Relaxed structures: BaMoF6

In BaMoF6, every Mo atom was replaced by V or Pb. Each began in the structure of BaMoF6, and the atoms and the lattice relaxed within its symmetry.

BaMoF6 (R-3m), spin-polarized, relaxed in r2SCAN+rVV10 (our DFT code):
{"group": "R-3m", "cell": {"a": 7.467, "c": 7.274}, "sites": [["Ba", "3a", 0, 0, 0], ["F", "18h", 0.0926, 0.5463, 0.3292], ["Mo", "3b", 0, 0, 0.5]]}

BaMoF6 (R-3m), spin-polarized, relaxed in HSE06 (VASP):
{"group": "R-3m", "cell": {"a": 7.544, "c": 7.405}, "sites": [["Ba", "3a", 0, 0, 0], ["F", "18h", 0.0956, 0.5478, 0.3267], ["Mo", "3b", 0, 0, 0.5]]}

BaMoF6 (R-3m), spin-polarized, relaxed in WC (SIESTA):
{"group": "R-3m", "cell": {"a": 7.515, "c": 7.3}, "sites": [["Ba", "3a", 0, 0, 0], ["F", "18h", 0.0943, 0.5471, 0.33], ["Mo", "3b", 0, 0, 0.5]]}

BaVF6 (R-3m), spin-polarized, relaxed in r2SCAN+rVV10 (our DFT code):
{"group": "R-3m", "cell": {"a": 7.352, "c": 7.058}, "sites": [["Ba", "3a", 0, 0, 0], ["F", "18h", 0.0992, 0.5496, 0.3199], ["V", "3b", 0, 0, 0.5]]}

BaVF6 (R-3m), spin-polarized, relaxed in WC (SIESTA):
{"group": "R-3m", "cell": {"a": 7.403, "c": 7.081}, "sites": [["Ba", "3a", 0, 0, 0], ["F", "18h", 0.1007, 0.5504, 0.321], ["V", "3b", 0, 0, 0.5]]}

BaPbF6 (R-3m), relaxed in r2SCAN (our DFT code):
{"group": "R-3m", "cell": {"a": 7.609, "c": 7.589}, "sites": [["Ba", "3a", 0, 0, 0], ["F", "18h", 0.0909, 0.5454, 0.3407], ["Pb", "3b", 0, 0, 0.5]]}

BaPbF6 (R-3m), relaxed in WC (SIESTA):
{"group": "R-3m", "cell": {"a": 7.636, "c": 7.599}, "sites": [["Ba", "3a", 0, 0, 0], ["F", "18h", 0.0903, 0.5451, 0.3467], ["Pb", "3b", 0, 0, 0.5]]}

BaPbF6 (R-3m), held on the lattice of BaMoF6, relaxed in r2SCAN (our DFT code):
{"group": "R-3m", "cell": {"a": 7.516, "c": 7.33}, "sites": [["Ba", "3a", 0, 0, 0], ["F", "18h", 0.0883, 0.5441, 0.3443], ["Pb", "3b", 0, 0, 0.5]]}

BaPbF6 (R-3m), held on the lattice of BaMoF6, relaxed in PBEsol (our DFT code):
{"group": "R-3m", "cell": {"a": 7.489, "c": 7.279}, "sites": [["Ba", "3a", 0, 0, 0], ["F", "18h", 0.0874, 0.5437, 0.3467], ["Pb", "3b", 0, 0, 0.5]]}

BaPbF6 (R-3m), held on the lattice of BaMoF6, relaxed in r2SCAN+rVV10 (our DFT code):
{"group": "R-3m", "cell": {"a": 7.467, "c": 7.275}, "sites": [["Ba", "3a", 0, 0, 0], ["F", "18h", 0.0871, 0.5436, 0.3451], ["Pb", "3b", 0, 0, 0.5]]}

BaPbF6 (R-3m), held on the lattice of BaMoF6, relaxed in HSE06 (VASP):
{"group": "R-3m", "cell": {"a": 7.55, "c": 7.403}, "sites": [["Ba", "3a", 0, 0, 0], ["F", "18h", 0.09, 0.545, 0.3422], ["Pb", "3b", 0, 0, 0.5]]}

BaPbF6 (R-3m), held on the lattice of BaMoF6, relaxed in WC (SIESTA):
{"group": "R-3m", "cell": {"a": 7.514, "c": 7.3}, "sites": [["Ba", "3a", 0, 0, 0], ["F", "18h", 0.0867, 0.5434, 0.3503], ["Pb", "3b", 0, 0, 0.5]]}
